Relaxed structures: Li4BaNaSi2

The amount of Ga in Li4BaNaSi2 was varied, by putting it in place of one Li atom (site 2 of 2) in cells of 32, 16 and 8 atoms. In each cell the atoms and the lattice relaxed.

Li4BaNaSi2 (Pmm2), relaxed in PBE (GPAW):
{"group": "Pmm2", "cell": {"a": 4.549, "b": 6.403, "c": 6.316}, "sites": [["Ba", "1d", 0.5, 0.5, 0.0961], ["Li", "2g", 0, 0.2007, 0.4014], ["Li", "2h", 0.5, 0.2777, 0.6056], ["Na", "1a", 0, 0, 0.9137], ["Si", "1b", 0, 0.5, 0.6852], ["Si", "1c", 0.5, 0, 0.2911]]}

Ga substituting for Li (site 2 of 2) in Li4BaNaSi2 (Pmm2), 6.25% Ga, relaxed in PBE (GPAW):
32
Lattice="0 0 9.0339 -6.4162 -6.3457 -4.517 6.3769 -6.3064 4.517" pbc="T T T"
Ba -3.303 -5.84 -2.258
Li -1.264 -10.081 -0.001
Si -3.252 -8.381 0.004
Na -0.068 -6.868 0.047
Li -1.313 -3.835 0.041
Si -0.061 -10.85 2.258
Li -1.821 -8.869 2.258
Li 1.647 -8.739 2.258
Ba -3.191 -5.802 2.258
Si -0.001 -4.564 2.258
Li -1.642 -2.464 2.258
Li 1.726 -2.533 2.258
Si 3.264 -8.266 4.443
Li -1.264 -10.081 4.518
Li 1.293 -10.093 4.489
Si -3.252 -8.381 4.513
Na -0.068 -6.868 4.47
Li -1.313 -3.835 4.476
Li 1.22 -3.768 4.497
Na 0.001 -0.506 4.571
Si 0.049 -10.746 6.775
Li 1.9 -8.871 6.775
Li -1.773 -8.823 6.775
Ba 3.162 -5.632 6.775
Si -0.117 -4.418 6.775
Ga -1.899 -2.604 6.775
Li 1.687 -2.448 6.775
Na 0.001 -0.506 8.98
Li 1.293 -10.093 9.062
Si 3.264 -8.266 9.108
Li 1.22 -3.768 9.054
Ba 3.244 -5.637 11.292

Ga substituting for Li (site 2 of 2) in Li4BaNaSi2 (Pmm2), 12.5% Ga, relaxed in PBE (GPAW):
16
Lattice="-0.0559 -6.4191 -4.5404 0.0559 6.4191 -4.5404 6.2678 0.0565 4.5404" pbc="T T T"
Li 1.237 -3.823 -4.591
Si 3.167 -1.949 -4.615
Li 1.293 2.596 -4.489
Ba 3.03 -5.788 -2.27
Li 4.574 -2.555 -2.27
Li 1.731 -2.482 -2.27
Ba 3.189 0.573 -2.27
Si 0.039 1.767 -2.27
Si 6.259 2.104 -2.27
Li 1.656 3.908 -2.27
Ga 4.457 3.86 -2.27
Na 6.294 5.94 -0.143
Li 5.013 -3.817 -0.036
Li 5.069 2.602 0.036
Si 3.167 -1.949 0.074
Na 6.238 -0.479 0.143

Ga substituting for Li (site 2 of 2) in Li4BaNaSi2 (Pmm2), 25% Ga, relaxed in PBE (GPAW):
8
Lattice="0 0 -4.5016 -0.1237 -6.6518 0 -5.9925 -0.1205 0" pbc="T T T"
Ba -3.1 -6.183 -2.251
Si -0.112 -4.695 -2.251
Li -4.505 -2.701 -2.251
Ga -1.582 -2.641 -2.251
Li -1.338 -4.099 0
Li -4.816 -4.047 0
Si -2.983 -2.043 0
Na -0.037 -0.56 0
